Relaxed structures: TiSiO4

In TiSiO4, every Ti atom was replaced by Sn or Hf. Each began in the structure of TiSiO4, and the atoms and the lattice relaxed within its symmetry.

SnSiO4 (C2), relaxed in PBEsol (VASP):
{"group": "C2", "cell": {"a": 5.315, "b": 9.169, "c": 8.987, "beta": 92.96}, "sites": [["O", "2a", 0, 0.4008, 0], ["O", "2b", 0, 0.7239, 0.5], ["O", "4c", 0.0686, 0.4976, 0.326], ["O", "4c", 0.1184, 0.7745, 0.2208], ["O", "4c", 0.1726, 0.1673, 0.2667], ["Si", "4c", 0.0322, 0.6654, 0.6712], ["Sn", "4c", 0.0342, 0.333, 0.7983]]}

HfSiO4 (C2), relaxed in PBEsol (VASP):
{"group": "C2", "cell": {"a": 5.81, "b": 10.065, "c": 9.415, "beta": 90.0}, "sites": [["Hf", "4c", 0.0036, 0.3333, 0.205], ["O", "2a", 0, 0.3344, 0], ["O", "2b", 0, 0.6681, 0.5], ["O", "4c", 0.0055, 0.5139, 0.2724], ["O", "4c", 0.2242, 0.7421, 0.7313], ["O", "4c", 0.233, 0.7428, 0.2723], ["Si", "4c", 0.0036, 0.6667, 0.3284]]}

HfSiO4 (C2), held on the lattice of TiSiO4, relaxed in PBEsol (VASP):
{"group": "C2", "cell": {"a": 5.598, "b": 9.696, "c": 9.091, "beta": 90.01}, "sites": [["Hf", "4c", 0.0784, 0.6662, 0.794], ["O", "2a", 0, 0.666, 0], ["O", "2b", 0, 0.3504, 0.5], ["O", "4c", 0.1445, 0.2804, 0.2345], ["O", "4c", 0.1641, 0.4833, 0.7325], ["O", "4c", 0.1951, 0.7278, 0.3178], ["Si", "4c", 0.0817, 0.3341, 0.6694]]}
